Relaxed structures: Al

Shear strain was applied to pure Al between [001] and [110]. The strain is the decrease of the right angle between them, in hundredths of a radian. Only the atoms relaxed in the strained cells.

Al (Fm-3m), relaxed in TM (VASP):
{"group": "Fm-3m", "cell": {"a": 3.979}, "sites": [["Al", "4a", 0, 0, 0]]}

Al (Fm-3m), +1.12% shear strain between [001] and [110], relaxed in LDA (VASP):
{"group": "C2/m", "cell": {"a": 4.861, "b": 2.822, "c": 2.822, "beta": 124.84}, "sites": [["Al", "2a", 0, 0, 0]]}

Al (Fm-3m), +1.12% shear strain between [001] and [110], relaxed in SCAN (VASP):
{"group": "C2/m", "cell": {"a": 4.88, "b": 2.832, "c": 2.832, "beta": 124.84}, "sites": [["Al", "2a", 0, 0, 0]]}

Al (Fm-3m), +1.12% shear strain between [001] and [110], relaxed in TM (VASP):
{"group": "C2/m", "cell": {"a": 4.847, "b": 2.813, "c": 2.814, "beta": 124.84}, "sites": [["Al", "2a", 0, 0, 0]]}

Al (Fm-3m), +2.25% shear strain between [001] and [110], relaxed in LDA (VASP):
{"group": "C2/m", "cell": {"a": 4.835, "b": 2.822, "c": 2.822, "beta": 124.4}, "sites": [["Al", "2a", 0, 0, 0]]}

Al (Fm-3m), +2.25% shear strain between [001] and [110], relaxed in SCAN (VASP):
{"group": "C2/m", "cell": {"a": 4.854, "b": 2.832, "c": 2.833, "beta": 124.4}, "sites": [["Al", "2a", 0, 0, 0]]}

Al (Fm-3m), +2.25% shear strain between [001] and [110], relaxed in TM (VASP):
{"group": "C2/m", "cell": {"a": 4.821, "b": 2.813, "c": 2.814, "beta": 124.4}, "sites": [["Al", "2a", 0, 0, 0]]}

Al (Fm-3m), +3.38% shear strain between [001] and [110], relaxed in LDA (VASP):
{"group": "C2/m", "cell": {"a": 4.809, "b": 2.822, "c": 2.822, "beta": 123.97}, "sites": [["Al", "2a", 0, 0, 0]]}

Al (Fm-3m), +3.38% shear strain between [001] and [110], relaxed in SCAN (VASP):
{"group": "C2/m", "cell": {"a": 4.828, "b": 2.832, "c": 2.833, "beta": 123.97}, "sites": [["Al", "2a", 0, 0, 0]]}

Al (Fm-3m), +3.38% shear strain between [001] and [110], relaxed in TM (VASP):
{"group": "C2/m", "cell": {"a": 4.796, "b": 2.813, "c": 2.814, "beta": 123.97}, "sites": [["Al", "2a", 0, 0, 0]]}
